Relaxed structures: WMo3Se2Te6

Biaxial strain was applied to WMo3Se2Te6 in the (001) plane. Positive strain is tensile. Indices refer to the conventional cell of the ordered crystal (Pm). The atoms and the rest of the lattice relaxed, so that the only stress is the imposed one.

WMo3Se2Te6 (Pm), relaxed in rev-vdW-DF2 (VASP):
{"group": "Pm", "cell": {"a": 6.015, "b": 3.477, "c": 13.89, "beta": 90.02}, "sites": [["Mo", "1a", 0.3424, 0, 0.7473], ["Mo", "1a", 0.672, 0, 0.2468], ["Mo", "1b", 0.8292, 0.5, 0.7464], ["Se", "1a", 0.6689, 0, 0.6303], ["Se", "1b", 0.8308, 0.5, 0.1301], ["Te", "1a", 0.3316, 0, 0.1159], ["Te", "1a", 0.3334, 0, 0.3776], ["Te", "1a", 0.6718, 0, 0.8821], ["Te", "1b", 0.1671, 0.5, 0.8775], ["Te", "1b", 0.1691, 0.5, 0.6159], ["Te", "1b", 0.8278, 0.5, 0.3829], ["W", "1b", 0.1558, 0.5, 0.2472]]}

WMo3Se2Te6 (Pm), -1% biaxial strain in the (001) plane, relaxed in rev-vdW-DF2 (VASP):
{"group": "Pm", "cell": {"a": 5.955, "b": 3.443, "c": 13.964, "beta": 90.02}, "sites": [["Mo", "1a", 0.3421, 0, 0.7473], ["Mo", "1a", 0.6716, 0, 0.2468], ["Mo", "1b", 0.8296, 0.5, 0.7464], ["Se", "1a", 0.6689, 0, 0.6301], ["Se", "1b", 0.8306, 0.5, 0.1298], ["Te", "1a", 0.3318, 0, 0.1156], ["Te", "1a", 0.3335, 0, 0.378], ["Te", "1a", 0.6717, 0, 0.8822], ["Te", "1b", 0.1672, 0.5, 0.8779], ["Te", "1b", 0.169, 0.5, 0.6156], ["Te", "1b", 0.8278, 0.5, 0.383], ["W", "1b", 0.1563, 0.5, 0.2472]]}

WMo3Se2Te6 (Pm), -0.5% biaxial strain in the (001) plane, relaxed in rev-vdW-DF2 (VASP):
{"group": "Pm", "cell": {"a": 5.985, "b": 3.46, "c": 13.924, "beta": 90.02}, "sites": [["Mo", "1a", 0.3423, 0, 0.7473], ["Mo", "1a", 0.6718, 0, 0.2468], ["Mo", "1b", 0.8294, 0.5, 0.7464], ["Se", "1a", 0.6689, 0, 0.6302], ["Se", "1b", 0.8307, 0.5, 0.1299], ["Te", "1a", 0.3317, 0, 0.1157], ["Te", "1a", 0.3335, 0, 0.3778], ["Te", "1a", 0.6718, 0, 0.8822], ["Te", "1b", 0.1672, 0.5, 0.8777], ["Te", "1b", 0.1691, 0.5, 0.6157], ["Te", "1b", 0.8278, 0.5, 0.383], ["W", "1b", 0.156, 0.5, 0.2472]]}

WMo3Se2Te6 (Pm), +0.5% biaxial strain in the (001) plane, relaxed in rev-vdW-DF2 (VASP):
{"group": "Pm", "cell": {"a": 6.045, "b": 3.495, "c": 13.853, "beta": 90.02}, "sites": [["Mo", "1a", 0.3427, 0, 0.7473], ["Mo", "1a", 0.6722, 0, 0.2468], ["Mo", "1b", 0.8291, 0.5, 0.7464], ["Se", "1a", 0.6689, 0, 0.6304], ["Se", "1b", 0.8308, 0.5, 0.1301], ["Te", "1a", 0.3315, 0, 0.1161], ["Te", "1a", 0.3333, 0, 0.3774], ["Te", "1a", 0.6719, 0, 0.882], ["Te", "1b", 0.1671, 0.5, 0.8773], ["Te", "1b", 0.1692, 0.5, 0.6161], ["Te", "1b", 0.8277, 0.5, 0.3828], ["W", "1b", 0.1555, 0.5, 0.2472]]}

WMo3Se2Te6 (Pm), +1% biaxial strain in the (001) plane, relaxed in rev-vdW-DF2 (VASP):
{"group": "Pm", "cell": {"a": 6.075, "b": 3.512, "c": 13.817, "beta": 90.02}, "sites": [["Mo", "1a", 0.3428, 0, 0.7473], ["Mo", "1a", 0.6724, 0, 0.2468], ["Mo", "1b", 0.829, 0.5, 0.7464], ["Se", "1a", 0.6689, 0, 0.6305], ["Se", "1b", 0.8309, 0.5, 0.1302], ["Te", "1a", 0.3314, 0, 0.1163], ["Te", "1a", 0.3333, 0, 0.3772], ["Te", "1a", 0.672, 0, 0.8819], ["Te", "1b", 0.1671, 0.5, 0.8772], ["Te", "1b", 0.1692, 0.5, 0.6162], ["Te", "1b", 0.8277, 0.5, 0.3827], ["W", "1b", 0.1553, 0.5, 0.2472]]}

WMo3Se2Te6 (Pm), +1% biaxial strain in the (001) plane, other dimensions held, relaxed in rev-vdW-DF2 (VASP):
{"group": "Pm", "cell": {"a": 6.075, "b": 3.512, "c": 13.89, "beta": 90.02}, "sites": [["Mo", "1a", 0.3429, 0, 0.7473], ["Mo", "1a", 0.6722, 0, 0.2469], ["Mo", "1b", 0.8291, 0.5, 0.7465], ["Se", "1a", 0.6691, 0, 0.6312], ["Se", "1b", 0.8307, 0.5, 0.1309], ["Te", "1a", 0.3313, 0, 0.1168], ["Te", "1a", 0.3331, 0, 0.3766], ["Te", "1a", 0.6719, 0, 0.8813], ["Te", "1b", 0.1673, 0.5, 0.8766], ["Te", "1b", 0.1693, 0.5, 0.6168], ["Te", "1b", 0.8278, 0.5, 0.382], ["W", "1b", 0.1553, 0.5, 0.2471]]}
